Relaxed structures: MnFe2Ni2

In MnFe2Ni2, one Fe atom in 14 was replaced by Cu, Ga or Ru. All runs used one cell of 35 atoms, in which the atoms and the lattice relaxed.

MnFe2Ni2 (R-3m), spin-polarized, relaxed in r2SCAN:
{"group": "R-3m", "cell": {"a": 4.107, "c": 12.195}, "sites": [["Fe", "6c", 0, 0, 0.4051], ["Mn", "3a", 0, 0, 0], ["Ni", "6c", 0, 0, 0.2082]]}

MnFe2Ni2 (R-3m), spin-polarized, relaxed in PBEsol:
{"group": "R-3m", "cell": {"a": 3.941, "c": 12.042}, "sites": [["Fe", "6c", 0, 0, 0.4032], ["Mn", "3a", 0, 0, 0], ["Ni", "6c", 0, 0, 0.2032]]}

Cu substituting for Fe in MnFe2Ni2 (R-3m), 1 in 14, spin-polarized, relaxed in r2SCAN:
{"group": "R3", "cell": {"a": 10.857, "c": 12.222}, "sites": [["Cu", "3a", 0, 0, 0.6055], ["Fe", "3a", 0, 0, 0.4132], ["Fe", "9b", 0.047, 0.8078, 0.0697], ["Fe", "9b", 0.0477, 0.8092, 0.2595], ["Fe", "9b", 0.1435, 0.4308, 0.4053], ["Fe", "9b", 0.1437, 0.4296, 0.595], ["Mn", "3a", 0, 0, 0.005], ["Mn", "9b", 0.0465, 0.8128, 0.663], ["Mn", "9b", 0.1433, 0.4301, 0.0001], ["Ni", "3a", 0, 0, 0.2145], ["Ni", "3a", 0, 0, 0.8041], ["Ni", "9b", 0.0477, 0.8076, 0.874], ["Ni", "9b", 0.0488, 0.8088, 0.4545], ["Ni", "9b", 0.1401, 0.4255, 0.2073], ["Ni", "9b", 0.1436, 0.4296, 0.7908]]}

Cu substituting for Fe in MnFe2Ni2 (R-3m), 1 in 14, spin-polarized, relaxed in PBEsol:
{"group": "R3", "cell": {"a": 10.439, "c": 12.042}, "sites": [["Cu", "3a", 0, 0, 0.3958], ["Fe", "3a", 0, 0, 0.5929], ["Fe", "9b", 0.0466, 0.2357, 0.2651], ["Fe", "9b", 0.0474, 0.2374, 0.0705], ["Fe", "9b", 0.1423, 0.7128, 0.4031], ["Fe", "9b", 0.1458, 0.7175, 0.5965], ["Mn", "3a", 0, 0, 0.9985], ["Mn", "9b", 0.0464, 0.237, 0.6672], ["Mn", "9b", 0.1399, 0.7148, 0.0008], ["Ni", "3a", 0, 0, 0.1974], ["Ni", "3a", 0, 0, 0.7946], ["Ni", "9b", 0.0487, 0.24, 0.4648], ["Ni", "9b", 0.0488, 0.2385, 0.8705], ["Ni", "9b", 0.1422, 0.7145, 0.797], ["Ni", "9b", 0.1427, 0.7154, 0.2047]]}

Ga substituting for Fe in MnFe2Ni2 (R-3m), 1 in 14, spin-polarized, relaxed in r2SCAN:
{"group": "R3", "cell": {"a": 10.867, "c": 12.252}, "sites": [["Fe", "3a", 0, 0, 0.5942], ["Fe", "9b", 0.0463, 0.2366, 0.2606], ["Fe", "9b", 0.048, 0.2372, 0.0713], ["Fe", "9b", 0.1424, 0.7139, 0.4068], ["Fe", "9b", 0.1438, 0.7149, 0.5961], ["Ga", "3a", 0, 0, 0.398], ["Mn", "3a", 0, 0, 0.9978], ["Mn", "9b", 0.0465, 0.2377, 0.6671], ["Mn", "9b", 0.1421, 0.714, 0.0007], ["Ni", "3a", 0, 0, 0.2003], ["Ni", "3a", 0, 0, 0.7887], ["Ni", "9b", 0.0472, 0.2384, 0.4589], ["Ni", "9b", 0.0472, 0.2379, 0.8749], ["Ni", "9b", 0.141, 0.7143, 0.212], ["Ni", "9b", 0.1416, 0.7143, 0.792]]}

Ga substituting for Fe in MnFe2Ni2 (R-3m), 1 in 14, spin-polarized, relaxed in PBEsol:
{"group": "R3", "cell": {"a": 10.451, "c": 12.07}, "sites": [["Fe", "3a", 0, 0, 0.4022], ["Fe", "9b", 0.0459, 0.8086, 0.2633], ["Fe", "9b", 0.0501, 0.8128, 0.0704], ["Fe", "9b", 0.1424, 0.4282, 0.403], ["Fe", "9b", 0.1431, 0.4295, 0.5971], ["Ga", "3a", 0, 0, 0.6011], ["Mn", "3a", 0, 0, 0.0001], ["Mn", "9b", 0.0488, 0.805, 0.667], ["Mn", "9b", 0.1434, 0.4301, 0.9993], ["Ni", "3a", 0, 0, 0.2026], ["Ni", "3a", 0, 0, 0.7986], ["Ni", "9b", 0.0473, 0.8095, 0.8699], ["Ni", "9b", 0.0476, 0.8082, 0.4621], ["Ni", "9b", 0.1424, 0.4279, 0.2028], ["Ni", "9b", 0.1427, 0.4272, 0.7969]]}

Ru substituting for Fe in MnFe2Ni2 (R-3m), 1 in 14, spin-polarized, relaxed in r2SCAN:
{"group": "R3", "cell": {"a": 10.885, "c": 12.239}, "sites": [["Fe", "3a", 0, 0, 0.5982], ["Fe", "9b", 0.0476, 0.2363, 0.2624], ["Fe", "9b", 0.0477, 0.2356, 0.0734], ["Fe", "9b", 0.1424, 0.7153, 0.5943], ["Fe", "9b", 0.1427, 0.714, 0.4047], ["Mn", "3a", 0, 0, 0.9963], ["Mn", "9b", 0.0473, 0.2398, 0.6678], ["Mn", "9b", 0.1435, 0.7148, 0.999], ["Ni", "3a", 0, 0, 0.195], ["Ni", "3a", 0, 0, 0.7911], ["Ni", "9b", 0.0485, 0.2453, 0.4605], ["Ni", "9b", 0.0493, 0.2381, 0.8776], ["Ni", "9b", 0.1403, 0.7146, 0.7906], ["Ni", "9b", 0.1447, 0.7143, 0.2079], ["Ru", "3a", 0, 0, 0.4049]]}

Ru substituting for Fe in MnFe2Ni2 (R-3m), 1 in 14, spin-polarized, relaxed in PBEsol:
{"group": "R3", "cell": {"a": 10.45, "c": 12.096}, "sites": [["Fe", "3a", 0, 0, 0.599], ["Fe", "9b", 0.0469, 0.2356, 0.0713], ["Fe", "9b", 0.0474, 0.2371, 0.2652], ["Fe", "9b", 0.1428, 0.7126, 0.4015], ["Fe", "9b", 0.1467, 0.7206, 0.5952], ["Mn", "3a", 0, 0, 0.9967], ["Mn", "9b", 0.045, 0.2368, 0.6693], ["Mn", "9b", 0.142, 0.7137, 0.9988], ["Ni", "3a", 0, 0, 0.1915], ["Ni", "3a", 0, 0, 0.7974], ["Ni", "9b", 0.0496, 0.2477, 0.4682], ["Ni", "9b", 0.0544, 0.2399, 0.873], ["Ni", "9b", 0.1398, 0.7128, 0.7946], ["Ni", "9b", 0.1448, 0.7144, 0.202], ["Ru", "3a", 0, 0, 0.3982]]}
